Magnetic moments of TmEuAu8B2 (P6/mmm)

The starting structure is that of TmNi4B (P6/mmm), with the Tm on one of its sites replaced by Eu, and Ni replaced by Au.

Method
VASP relaxed the atoms and the lattice in PBE+U, with PBE PAW potentials (B, Eu, Tm_3, Au), a 520 eV cutoff, Gaussian smearing of 0.1 eV, U = 6 eV on Eu f and 5×5×4 k-points along the computed cell's own vectors. The spins are collinear and spin–orbit coupling is left out, so no moment has an orbital part. An atom's moment is the part within a sphere round it, so the atoms' moments needn't add up to the cell's. In a test, a search of spin orders like the one below ended with antiparallel spins for three in four known antiferromagnets, and with parallel ones for seven in eight ferromagnets.

Computing times, on virtual CPUs of a shared server
Method | k-points | Work | Runs | Total CPU time
PBE+U (VASP) | 5×5×4 | 1 cell of 12 atoms, relaxed | 9 | 38 h
A total includes any relaxation, mostly from another method's geometry, and further runs for band edges, spin states, other properties or references, whose cells and meshes can differ.

A machine-learned potential finds that the relaxed structure, once disturbed, distorts and gains about 8 meV per atom or more. The 4f electrons of Tm are frozen in the core, as in Tm³⁺, so no computed moment includes theirs. By Hund's rules the free ion has 7 μB, from spin and orbit together, and a crystal's field can lower that. The PBE+U formation energy is against the pure elements, each relaxed by the same method, and has no fitted corrections. In a test on known compounds, such values lay typically 0.05 eV per atom from measured enthalpies, and over 0.18 in one case of ten. It doesn't show whether the crystal is stable against other compounds.

Structure
The crystal is hexagonal, P6/mmm (No. 191), with a = 5.842 Å, c = 7.573 Å. These and the sites are of the conventional cell, and the computed one has 12 atoms.

Element | Site | Position | Spin moment in PBE+U, without the 4f electrons of Tm (μB)
B | 2d | 1/3, 2/3, 1/2 | −0.01
Eu | 1b | 0, 0, 1/2 | 6.76
Tm | 1a | 0, 0, 0 | 0.15
Au | 6i | 0, 1/2, 0.3012 | 0.01
Au | 2c | 1/3, 2/3, 0 | 0.02

Results
Property | Method and value
Net spin moment of the 12-atom cell, without the 4f electrons of Tm | PBE+U gives 7.62 μB
Formation energy | PBE+U gives −0.139 eV/atom
Volume | PBE+U gives 18.66 Å³ per atom

In PBE+U the state given has parallel spins, and no gap or one of under 0.1 eV. Its spins started with sizes of 7 μB on Eu. The crystal was first relaxed from a start with parallel spins, and two other patterns of signs were then tried at that geometry. The first state is the one given. The nearest other had antiparallel spins that cancel, and lay 10 meV per atom of Eu above it. An order that wasn't tried may lie lower. The relaxation kept the symmetry of the atoms and their starting spins. Any distortions of under 0.02 Å were then averaged out.